Relaxed structures: Sc3Se2S

In Sc3Se2S, every Sc atom was replaced by Al, Ga or Lu. Each began in the structure of Sc3Se2S, and the atoms and the lattice relaxed within its symmetry.

Al3Se2S (Immm), relaxed in PBEsol (VASP):
{"group": "Immm", "cell": {"a": 3.776, "b": 5.323, "c": 11.226}, "sites": [["Al", "2a", 0, 0, 0], ["Al", "4i", 0, 0, 0.343], ["S", "2d", 0, 0.5, 0], ["Se", "4j", 0, 0.5, 0.3347]]}

Ga3Se2S (Immm), unstable to distortion according to a learned potential, relaxed in PBEsol (VASP):
{"group": "Immm", "cell": {"a": 3.797, "b": 5.342, "c": 11.367}, "sites": [["Ga", "2a", 0, 0, 0], ["Ga", "4i", 0, 0, 0.3425], ["S", "2d", 0, 0.5, 0], ["Se", "4j", 0, 0.5, 0.3346]]}

Lu3Se2S (Immm), relaxed in PBEsol (VASP):
{"group": "Immm", "cell": {"a": 3.847, "b": 5.459, "c": 11.783}, "sites": [["Lu", "2a", 0, 0, 0], ["Lu", "4i", 0, 0, 0.3513], ["S", "2d", 0, 0.5, 0], ["Se", "4j", 0, 0.5, 0.3269]]}

Lu3Se2S (Immm), held on the lattice of Sc3Se2S, relaxed in r2SCAN (VASP):
{"group": "Immm", "cell": {"a": 3.812, "b": 5.351, "c": 11.541}, "sites": [["Lu", "2a", 0, 0, 0], ["Lu", "4i", 0, 0, 0.3504], ["S", "2d", 0, 0.5, 0], ["Se", "4j", 0, 0.5, 0.3269]]}

Lu3Se2S (Immm), held on the lattice of Sc3Se2S, relaxed in PBEsol (VASP):
{"group": "Immm", "cell": {"a": 3.752, "b": 5.287, "c": 11.423}, "sites": [["Lu", "2a", 0, 0, 0], ["Lu", "4i", 0, 0, 0.3492], ["S", "2d", 0, 0.5, 0], ["Se", "4j", 0, 0.5, 0.3269]]}
